Crystal record: Li4MnFe3As4O16 (Pm)

Li4MnFe3As4O16 was modelled from LiMnAsO4 (Pnma) by replacing 75% of the Mn by Fe in an ordered pattern.

Our DFT code relaxed the cell in PBE, with our DFT code's soft PAW datasets, plane waves to 420 eV, Gaussian smearing of 0.02 eV. That geometry also served for the hybrid HSE06 (VASP).

Computing times, on virtual CPUs of a shared Intel Xeon (Granite Rapids) server
Method | k-points | One run
PBE (our DFT code) | 2×3×4 | 1.7 min on 6 CPUs
r2SCAN (our DFT code) | 2×3×4 | 2.3 min on 8 CPUs
HSE06 (VASP) | 1×2×2 | not given
One run is the wall time to compute the 28-atom cell from scratch, at fixed geometry with those k-points, plus any analysis of its bands, orbitals and charges, which differs between methods.

The formation energy's elemental references include antiferromagnetic fcc Mn. Bulk Li4MnFe3As4O16 was computed with parallel spins. At its relaxed geometry under PBE, the lower of two antiparallel starts ends about 40 meV per magnetic atom lower, so the moment, gap and stability given are not the ground state's.

Monoclinic, Pm (No. 6), with a = 4.938 Å, b = 6.137 Å, c = 10.727 Å, β = 90.1°
Li 2c (0.001, 0.249, 0.0007), 2c (0.499, 1/4, 0.5030)
O 1b (0.224, 1/2, 0.0957), 1a (0.783, 0, 0.9040), 1b (0.283, 1/2, 0.5951), 1a (0.713, 0, 0.4083), 1a (0.290, 0, 0.0481), 1b (0.709, 1/2, 0.9456), 1b (0.792, 1/2, 0.4483), 1a (0.207, 0, 0.5544), 2c (0.786, 0.282, 0.6702), 2c (0.286, 0.219, 0.8272), 2c (0.208, 0.218, 0.3319), 2c (0.724, 0.283, 0.1671)
Fe 1b (0.014, 1/2, 0.2798), 1b (0.486, 1/2, 0.7789), 1a (0.983, 0, 0.7212)
Mn 1a (0.506, 0, 0.2212)
As 1b (0.938, 1/2, 0.5943), 1b (0.569, 1/2, 0.0928), 1a (0.057, 0, 0.4092), 1a (0.438, 0, 0.9029)

Method | Band gap (eV) | Formation energy (eV/atom) | Spin moment per atom (μB) | Volume per atom (Å³)
PBE | 0.17 | −1.429 | 0.61 | 11.61
HSE06 | 2.44 | n/a | 0.61 | n/a

The PBE gap is so narrow that the bands may be crossed or inverted.

At 0 K, the machine-learned potential CHGNet 0.3.0 finds no imaginary vibration in a supercell of 56 atoms.